Relaxed structures: CoAg

In CoAg, every Co atom was replaced by Ni or Ir. Each began in the structure of CoAg, and the atoms and the lattice relaxed within its symmetry.

IrAg (Cmmm), held on the lattice of CoAg, relaxed in PBEsol (VASP):
{"group": "Cmmm", "cell": {"a": 2.792, "b": 4.408, "c": 4.505}, "sites": [["Ag", "2c", 0, 0.5, 0.5], ["Ir", "2a", 0, 0, 0]]}
